Relaxed structures: Sn5Ge11

In Sn5Ge11, one Sn atom in 15 (site 1 of 5) was replaced by P, In or Bi. All runs used one cell of 48 atoms, in which the atoms and the lattice relaxed.

Sn5Ge11 (Cm), relaxed in r2SCAN:
{"group": "Cm", "cell": {"a": 7.303, "b": 4.217, "c": 27.769, "beta": 95.04}, "sites": [["Ge", "2a", 0.0025, 0.5, 0.5074], ["Ge", "2a", 0.0322, 0.5, 0.5966], ["Ge", "2a", 0.1189, 0.5, 0.8564], ["Ge", "2a", 0.1304, 0, 0.3914], ["Ge", "2a", 0.1601, 0, 0.4803], ["Ge", "2a", 0.2467, 0, 0.74], ["Ge", "2a", 0.2765, 0, 0.8293], ["Ge", "2a", 0.3746, 0.5, 0.6237], ["Ge", "2a", 0.3772, 0, 0.1322], ["Ge", "2a", 0.4043, 0.5, 0.7129], ["Ge", "2a", 0.4071, 0, 0.2208], ["Sn", "2a", 0.0325, 0, 0.0982], ["Sn", "2a", 0.1506, 0.5, 0.9519], ["Sn", "2a", 0.2518, 0.5, 0.255], ["Sn", "2a", 0.2858, 0.5, 0.3575], ["Sn", "2a", 0.4988, 0.5, 0.9964]]}

Sn5Ge11 (Cm), relaxed in PBEsol:
{"group": "Cm", "cell": {"a": 7.278, "b": 4.205, "c": 27.8, "beta": 95.03}, "sites": [["Ge", "2a", 0.0931, 0.5, 0.7789], ["Ge", "2a", 0.0957, 0, 0.2873], ["Ge", "2a", 0.1225, 0.5, 0.8674], ["Ge", "2a", 0.1254, 0, 0.3765], ["Ge", "2a", 0.2236, 0.5, 0.1711], ["Ge", "2a", 0.2533, 0.5, 0.2603], ["Ge", "2a", 0.3399, 0.5, 0.5195], ["Ge", "2a", 0.3695, 0.5, 0.6084], ["Ge", "2a", 0.3812, 0, 0.1442], ["Ge", "2a", 0.4678, 0, 0.4034], ["Ge", "2a", 0.4975, 0, 0.4926], ["Sn", "2a", 0.0009, 0, 0.0031], ["Sn", "2a", 0.2143, 0, 0.6424], ["Sn", "2a", 0.2481, 0, 0.7445], ["Sn", "2a", 0.3497, 0, 0.0488], ["Sn", "2a", 0.4674, 0.5, 0.9016]]}

Sn5Ge11 (Cm), relaxed in HSE06:
{"group": "Cm", "cell": {"a": 7.306, "b": 4.218, "c": 27.775, "beta": 95.04}, "sites": [["Ge", "2a", 0.093, 0.5, 0.7793], ["Ge", "2a", 0.0956, 0, 0.2868], ["Ge", "2a", 0.1228, 0.5, 0.8681], ["Ge", "2a", 0.1254, 0, 0.3762], ["Ge", "2a", 0.2233, 0.5, 0.1702], ["Ge", "2a", 0.2532, 0.5, 0.2597], ["Ge", "2a", 0.34, 0.5, 0.5201], ["Ge", "2a", 0.3698, 0.5, 0.6092], ["Ge", "2a", 0.3809, 0, 0.1429], ["Ge", "2a", 0.4678, 0, 0.4034], ["Ge", "2a", 0.4976, 0, 0.4928], ["Sn", "2a", 0.0012, 0, 0.0035], ["Sn", "2a", 0.2144, 0, 0.643], ["Sn", "2a", 0.2483, 0, 0.7453], ["Sn", "2a", 0.3492, 0, 0.0474], ["Sn", "2a", 0.4675, 0.5, 0.902]]}

P substituting for Sn (site 1 of 5) in Sn5Ge11 (Cm), 1 in 15, relaxed in r2SCAN:
48
Lattice="-0.0043 7.2789 0.0035 6.2972 3.6357 0.0069 -2.1219 -1.2251 -27.6046" pbc="T T T"
Sn -0.018 2.418 -27.508
Sn 2.081 6.054 -27.504
P 4.183 2.415 -27.441
Sn 2.201 1.271 -26.34
Sn 4.18 4.702 -26.332
Sn -0.14 4.912 -26.336
Ge 2.118 1.223 -23.678
Ge 4.184 4.81 -23.671
Ge -0.044 4.862 -23.675
Ge -0.001 0 -22.931
Ge 2.073 3.636 -22.924
Ge 4.181 7.256 -22.921
Ge -0.003 -0.002 -20.456
Ge 2.078 3.636 -20.452
Ge 4.184 7.261 -20.449
Ge -0.014 2.419 -19.693
Ge 4.185 2.416 -19.709
Ge 2.084 6.057 -19.69
Ge -0.013 2.42 -17.225
Ge 4.187 2.417 -17.233
Ge 2.085 6.058 -17.221
Ge 2.087 1.205 -16.473
Ge -0.016 4.846 -16.473
Ge 4.185 4.842 -16.469
Ge 2.087 1.205 -14.004
Ge -0.016 4.846 -14.004
Ge 4.184 4.842 -14
Ge -0.013 -0.008 -13.251
Ge 2.083 3.63 -13.253
Ge 4.181 7.268 -13.25
Ge -0.012 -0.007 -10.786
Ge 2.085 3.631 -10.793
Ge 4.183 7.269 -10.79
Sn -0.015 2.422 -9.846
Sn 4.18 2.413 -9.844
Sn 2.086 6.054 -9.843
Sn -0.011 2.431 -7.008
Sn 4.175 2.411 -7.004
Sn 2.096 6.054 -7.005
Ge 4.201 4.833 -6.052
Ge -0.015 4.865 -6.055
Ge 2.069 1.195 -6.05
Ge 2.072 1.197 -3.593
Ge 4.206 4.836 -3.595
Ge -0.011 4.867 -3.599
Sn 2.088 3.634 -2.704
Sn 4.187 7.271 -2.7
Sn -0.013 -0.007 -2.561

P substituting for Sn (site 1 of 5) in Sn5Ge11 (Cm), 1 in 15, relaxed in PBEsol:
48
Lattice="-0.0052 7.2654 0.0042 6.2842 3.6282 0.0084 -2.1225 -1.2254 -27.5563" pbc="T T T"
Sn -0.023 2.412 -27.462
Sn 2.072 6.039 -27.458
P 4.17 2.408 -27.403
Sn 2.194 1.266 -26.295
Sn 4.166 4.686 -26.286
Sn -0.148 4.902 -26.291
Ge 2.111 1.219 -23.638
Ge 4.17 4.794 -23.63
Ge -0.053 4.851 -23.634
Ge -0.003 -0.002 -22.896
Ge 2.059 3.628 -22.89
Ge 4.166 7.235 -22.885
Ge -0.006 -0.004 -20.422
Ge 2.068 3.627 -20.417
Ge 4.17 7.243 -20.413
Ge -0.019 2.412 -19.661
Ge 4.172 2.408 -19.683
Ge 2.074 6.043 -19.657
Ge -0.017 2.414 -17.193
Ge 4.174 2.41 -17.204
Ge 2.077 6.044 -17.189
Ge 2.078 1.2 -16.447
Ge -0.021 4.835 -16.446
Ge 4.172 4.83 -16.442
Ge 2.081 1.201 -13.976
Ge -0.019 4.837 -13.976
Ge 4.174 4.83 -13.972
Ge -0.015 -0.009 -13.227
Ge 2.076 3.622 -13.232
Ge 4.17 7.252 -13.228
Ge -0.013 -0.007 -10.762
Ge 2.079 3.624 -10.773
Ge 4.172 7.254 -10.769
Sn -0.017 2.419 -9.822
Sn 4.168 2.406 -9.819
Sn 2.081 6.041 -9.818
Sn -0.01 2.432 -6.996
Sn 4.164 2.404 -6.991
Sn 2.096 6.041 -6.992
Ge 2.061 1.19 -6.035
Ge 4.198 4.822 -6.037
Ge -0.015 4.862 -6.041
Ge 2.066 1.193 -3.58
Ge 4.201 4.825 -3.582
Ge -0.011 4.863 -3.586
Sn 2.083 3.627 -2.694
Sn 4.177 7.256 -2.69
Sn -0.013 -0.007 -2.536

P substituting for Sn (site 1 of 5) in Sn5Ge11 (Cm), 1 in 15, relaxed in HSE06:
48
Lattice="-0.0047 7.2827 0.0036 6.2999 3.6373 0.0073 -2.124 -1.2263 -27.6103" pbc="T T T"
Sn -0.02 2.419 -27.513
P 4.184 2.416 -27.456
Sn 2.08 6.056 -27.509
Sn 2.204 1.273 -26.357
Sn -0.145 4.916 -26.353
Sn 4.18 4.699 -26.35
Ge 2.12 1.224 -23.697
Ge 4.185 4.811 -23.69
Ge -0.046 4.865 -23.694
Ge -0.001 0 -22.948
Ge 2.073 3.637 -22.941
Ge 4.182 7.259 -22.938
Ge -0.003 -0.002 -20.468
Ge 2.079 3.638 -20.463
Ge 4.185 7.264 -20.46
Ge -0.014 2.42 -19.702
Ge 4.187 2.417 -19.718
Ge 2.084 6.06 -19.699
Ge -0.013 2.421 -17.229
Ge 4.188 2.418 -17.236
Ge 2.085 6.061 -17.225
Ge 2.087 1.205 -16.475
Ge -0.016 4.848 -16.475
Ge 4.186 4.844 -16.471
Ge 2.088 1.205 -14
Ge -0.017 4.848 -14
Ge 4.186 4.844 -13.996
Ge -0.014 -0.008 -13.246
Ge 2.084 3.632 -13.248
Ge 4.182 7.271 -13.244
Ge -0.012 -0.007 -10.776
Ge 2.085 3.633 -10.781
Ge 4.184 7.272 -10.778
Sn -0.016 2.423 -9.838
Sn 4.181 2.414 -9.835
Sn 2.085 6.057 -9.834
Sn -0.012 2.431 -7.006
Sn 4.177 2.412 -7.001
Sn 2.095 6.057 -7.002
Ge 4.201 4.836 -6.052
Ge -0.016 4.866 -6.055
Ge 2.07 1.195 -6.049
Ge 2.074 1.198 -3.587
Ge 4.205 4.839 -3.59
Ge -0.011 4.868 -3.594
Sn 2.088 3.635 -2.698
Sn 4.187 7.274 -2.695
Sn -0.014 -0.008 -2.562

In substituting for Sn (site 1 of 5) in Sn5Ge11 (Cm), 1 in 15, relaxed in r2SCAN:
48
Lattice="-0.0004 7.2734 0.0002 6.2984 3.6364 0.0004 -2.1007 -1.2128 -27.8004" pbc="T T T"
Sn -0.001 2.424 -27.681
Sn 2.098 6.06 -27.681
Sn 2.164 1.249 -26.428
Sn 4.197 4.772 -26.428
Sn -0.068 4.886 -26.428
Ge 2.092 1.208 -23.789
Ge 0.006 4.844 -23.789
Ge 4.198 4.856 -23.789
Ge -0.006 -0.004 -23.024
Ge 2.104 3.633 -23.023
Ge 4.198 7.279 -23.023
Ge -0.001 -0.001 -20.554
Ge 2.099 3.636 -20.554
Ge 4.198 7.273 -20.553
Ge -0.001 2.424 -19.801
Ge 4.198 2.424 -19.798
Ge 2.098 6.061 -19.801
Ge -0.001 2.424 -17.333
Ge 4.199 2.424 -17.331
Ge 2.098 6.061 -17.333
Ge 2.099 1.212 -16.578
Ge -0.001 4.848 -16.578
Ge 4.198 4.849 -16.577
Ge 2.099 1.212 -14.11
Ge 0 4.848 -14.11
Ge 4.198 4.849 -14.11
Ge -0.001 0 -13.359
Ge 2.099 3.636 -13.352
Ge 4.198 7.273 -13.352
Ge -0.001 0 -10.902
Ge 2.099 3.636 -10.893
Ge 4.198 7.273 -10.892
Sn -0.001 2.421 -9.945
Sn 4.201 2.426 -9.945
Sn 2.096 6.062 -9.945
Sn 0 2.416 -7.111
Sn 4.206 2.429 -7.111
Sn 2.091 6.065 -7.111
Ge 2.11 1.218 -6.153
Ge -0.001 4.836 -6.152
Ge 4.187 4.855 -6.152
Ge 2.104 1.215 -3.705
Ge -0.001 4.844 -3.705
Ge 4.194 4.851 -3.705
Sn 0 0 -2.782
Sn 2.099 3.636 -2.722
Sn 4.198 7.273 -2.722
In 0 0 -0.035

In substituting for Sn (site 1 of 5) in Sn5Ge11 (Cm), 1 in 15, relaxed in PBEsol:
48
Lattice="-0.0006 7.2566 0.0003 6.2836 3.6278 0.0006 -2.0965 -1.2104 -27.7776" pbc="T T T"
Sn -0.002 2.418 -27.647
Sn 2.092 6.046 -27.647
Sn 2.174 1.255 -26.4
Sn 4.187 4.743 -26.399
Sn -0.084 4.883 -26.399
Ge 2.087 1.205 -23.764
Ge 0.004 4.833 -23.764
Ge 4.187 4.844 -23.764
Ge -0.008 -0.005 -23.006
Ge 2.099 3.624 -23.005
Ge 4.187 7.262 -23.005
Ge -0.001 -0.001 -20.536
Ge 2.093 3.628 -20.535
Ge 4.187 7.255 -20.535
Ge -0.001 2.418 -19.786
Ge 4.188 2.418 -19.785
Ge 2.093 6.046 -19.785
Ge -0.001 2.418 -17.317
Ge 4.188 2.418 -17.316
Ge 2.093 6.047 -17.316
Ge 2.094 1.209 -16.567
Ge -0.002 4.836 -16.567
Ge 4.187 4.837 -16.566
Ge 2.095 1.209 -14.098
Ge -0.001 4.836 -14.098
Ge 4.187 4.838 -14.098
Ge -0.001 -0.001 -13.355
Ge 2.093 3.628 -13.346
Ge 4.188 7.256 -13.345
Ge -0.001 -0.001 -10.898
Ge 2.094 3.628 -10.886
Ge 4.188 7.256 -10.885
Sn -0.001 2.414 -9.935
Sn 4.192 2.42 -9.934
Sn 2.089 6.049 -9.934
Sn -0.001 2.407 -7.113
Sn 4.199 2.424 -7.112
Sn 2.083 6.053 -7.113
Ge 2.108 1.217 -6.148
Ge -0.001 4.821 -6.147
Ge 4.174 4.845 -6.147
Ge 2.106 1.216 -3.701
Ge -0.001 4.824 -3.701
Ge 4.177 4.844 -3.701
Sn -0.001 0 -2.796
Sn 2.094 3.628 -2.701
Sn 4.188 7.256 -2.7
In 0.001 0 -0.062

In substituting for Sn (site 1 of 5) in Sn5Ge11 (Cm), 1 in 15, relaxed in HSE06:
48
Lattice="-0.0003 7.2745 0.0002 6.2995 3.637 0.0003 -2.1009 -1.213 -27.8235" pbc="T T T"
Sn -0.001 2.424 -27.713
Sn 2.098 6.061 -27.713
Sn 2.164 1.249 -26.461
Sn 4.198 4.773 -26.461
Sn -0.067 4.887 -26.461
Ge 2.092 1.208 -23.822
Ge 0.005 4.845 -23.823
Ge 4.199 4.857 -23.822
Ge -0.006 -0.004 -23.054
Ge 2.104 3.634 -23.053
Ge 4.199 7.28 -23.053
Ge -0.001 -0.001 -20.58
Ge 2.1 3.637 -20.579
Ge 4.199 7.275 -20.579
Ge -0.001 2.424 -19.819
Ge 4.199 2.424 -19.816
Ge 2.099 6.062 -19.819
Ge -0.001 2.424 -17.347
Ge 4.199 2.424 -17.345
Ge 2.099 6.062 -17.346
Ge 2.1 1.212 -16.586
Ge -0.001 4.849 -16.586
Ge 4.199 4.85 -16.585
Ge 2.1 1.212 -14.113
Ge 0 4.849 -14.113
Ge 4.199 4.85 -14.113
Ge -0.001 0 -13.356
Ge 2.099 3.637 -13.35
Ge 4.199 7.274 -13.35
Ge 0 0 -10.894
Ge 2.099 3.637 -10.885
Ge 4.199 7.274 -10.885
Sn -0.001 2.421 -9.94
Sn 4.202 2.426 -9.94
Sn 2.096 6.064 -9.94
Sn 0 2.416 -7.113
Sn 4.207 2.429 -7.112
Sn 2.091 6.066 -7.112
Ge 2.111 1.219 -6.16
Ge -0.001 4.836 -6.16
Ge 4.188 4.856 -6.16
Ge 2.105 1.215 -3.706
Ge 0 4.843 -3.706
Ge 4.194 4.853 -3.706
Sn 0 0 -2.793
Sn 2.099 3.637 -2.727
Sn 4.199 7.274 -2.726
In 0 0 -0.049

Bi substituting for Sn (site 1 of 5) in Sn5Ge11 (Cm), 1 in 15, relaxed in r2SCAN:
48
Lattice="-0.0054 7.3175 0.0039 6.3291 3.6541 0.0079 -2.1356 -1.233 -27.8325" pbc="T T T"
Bi -2.128 -1.229 -27.753
Sn -0.022 2.428 -27.74
Sn 2.086 6.084 -27.736
Sn 2.024 1.169 -26.432
Sn 0.038 4.829 -26.428
Sn 4.195 4.936 -26.424
Ge 2.103 1.214 -23.779
Ge -0.02 4.873 -23.776
Ge 4.205 4.863 -23.772
Ge -0.011 -0.006 -23.037
Ge 2.091 3.65 -23.031
Ge 4.201 7.304 -23.027
Ge -0.014 -0.008 -20.562
Ge 2.096 3.649 -20.557
Ge 4.203 7.309 -20.553
Ge -0.016 2.431 -19.81
Ge 4.205 2.428 -19.803
Ge 2.092 6.088 -19.806
Ge -0.014 2.432 -17.338
Ge 4.207 2.429 -17.332
Ge 2.093 6.089 -17.334
Ge 2.096 1.21 -16.587
Ge -0.017 4.869 -16.586
Ge 4.203 4.868 -16.583
Ge 2.096 1.21 -14.116
Ge -0.017 4.869 -14.116
Ge 4.203 4.868 -14.113
Ge -0.015 -0.009 -13.377
Ge 2.092 3.648 -13.367
Ge 4.2 7.305 -13.363
Ge -0.013 -0.008 -10.915
Ge 2.095 3.649 -10.903
Ge 4.202 7.307 -10.899
Sn -0.017 2.427 -9.973
Sn 4.206 2.428 -9.969
Sn 2.088 6.089 -9.969
Sn -0.014 2.425 -7.131
Sn 4.211 2.431 -7.126
Sn 2.088 6.093 -7.127
Ge 2.102 1.213 -6.182
Ge -0.018 4.862 -6.185
Ge 4.196 4.871 -6.182
Ge 2.125 1.227 -3.723
Ge -0.012 4.845 -3.727
Ge 4.184 4.885 -3.723
Sn -0.013 -0.007 -2.888
Sn 2.098 3.652 -2.75
Sn 4.206 7.308 -2.746

Bi substituting for Sn (site 1 of 5) in Sn5Ge11 (Cm), 1 in 15, relaxed in PBEsol:
48
Lattice="-0.0057 7.298 0.005 6.3116 3.644 0.01 -2.1368 -1.2337 -27.8031" pbc="T T T"
Bi -2.131 -1.231 -27.726
Sn -0.032 2.417 -27.721
Sn 2.071 6.062 -27.716
Sn 2.003 1.157 -26.394
Sn 0.032 4.808 -26.39
Sn 4.174 4.922 -26.385
Ge 2.091 1.207 -23.747
Ge 4.186 4.846 -23.738
Ge -0.028 4.857 -23.743
Ge -0.016 -0.009 -23.012
Ge 2.077 3.637 -23.004
Ge 4.182 7.278 -22.999
Ge -0.021 -0.012 -20.537
Ge 2.084 3.635 -20.53
Ge 4.184 7.286 -20.525
Ge -0.023 2.42 -19.789
Ge 4.187 2.417 -19.781
Ge 2.079 6.068 -19.784
Ge -0.019 2.422 -17.317
Ge 4.191 2.42 -17.309
Ge 2.082 6.07 -17.312
Ge 2.085 1.204 -16.57
Ge -0.022 4.853 -16.57
Ge 4.186 4.852 -16.565
Ge 2.087 1.205 -14.099
Ge -0.021 4.854 -14.099
Ge 4.188 4.853 -14.094
Ge -0.019 -0.011 -13.366
Ge 2.083 3.636 -13.355
Ge 4.185 7.284 -13.35
Ge -0.015 -0.008 -10.905
Ge 2.087 3.639 -10.891
Ge 4.189 7.286 -10.886
Sn -0.019 2.42 -9.96
Sn 4.193 2.421 -9.954
Sn 2.08 6.072 -9.955
Sn -0.013 2.419 -7.131
Sn 4.201 2.425 -7.124
Sn 2.083 6.077 -7.126
Ge 2.096 1.21 -6.177
Ge -0.017 4.85 -6.181
Ge 4.186 4.858 -6.176
Ge 2.12 1.224 -3.72
Ge -0.011 4.833 -3.724
Ge 4.174 4.872 -3.719
Sn -0.012 -0.007 -2.877
Sn 2.093 3.642 -2.745
Sn 4.195 7.289 -2.74

Bi substituting for Sn (site 1 of 5) in Sn5Ge11 (Cm), 1 in 15, relaxed in HSE06:
48
Lattice="-0.0056 7.3212 0.0041 6.3319 3.6557 0.0082 -2.1376 -1.2342 -27.831" pbc="T T T"
Bi -2.129 -1.229 -27.753
Sn -0.023 2.428 -27.741
Sn 2.086 6.087 -27.737
Sn 2.027 1.171 -26.447
Sn 0.034 4.832 -26.443
Sn 4.196 4.935 -26.439
Ge 2.104 1.215 -23.795
Ge -0.021 4.875 -23.791
Ge 4.206 4.865 -23.787
Ge -0.011 -0.006 -23.051
Ge 2.092 3.651 -23.045
Ge 4.202 7.307 -23.04
Ge -0.014 -0.008 -20.569
Ge 2.097 3.651 -20.564
Ge 4.204 7.312 -20.56
Ge -0.016 2.432 -19.816
Ge 4.207 2.429 -19.809
Ge 2.092 6.091 -19.812
Ge -0.014 2.433 -17.338
Ge 4.209 2.43 -17.331
Ge 2.094 6.092 -17.334
Ge 2.096 1.21 -16.585
Ge -0.017 4.872 -16.584
Ge 4.205 4.871 -16.58
Ge 2.097 1.211 -14.108
Ge -0.018 4.871 -14.108
Ge 4.204 4.87 -14.104
Ge -0.016 -0.009 -13.367
Ge 2.093 3.65 -13.357
Ge 4.201 7.309 -13.353
Ge -0.014 -0.008 -10.9
Ge 2.094 3.65 -10.887
Ge 4.203 7.31 -10.883
Sn -0.018 2.428 -9.96
Sn 4.207 2.429 -9.956
Sn 2.088 6.091 -9.956
Sn -0.014 2.426 -7.125
Sn 4.213 2.432 -7.119
Sn 2.088 6.096 -7.121
Ge 2.102 1.214 -6.178
Ge -0.019 4.864 -6.182
Ge 4.197 4.873 -6.178
Ge 2.125 1.227 -3.714
Ge -0.013 4.846 -3.718
Ge 4.185 4.887 -3.714
Sn -0.014 -0.008 -2.881
Sn 2.098 3.653 -2.744
Sn 4.207 7.311 -2.74
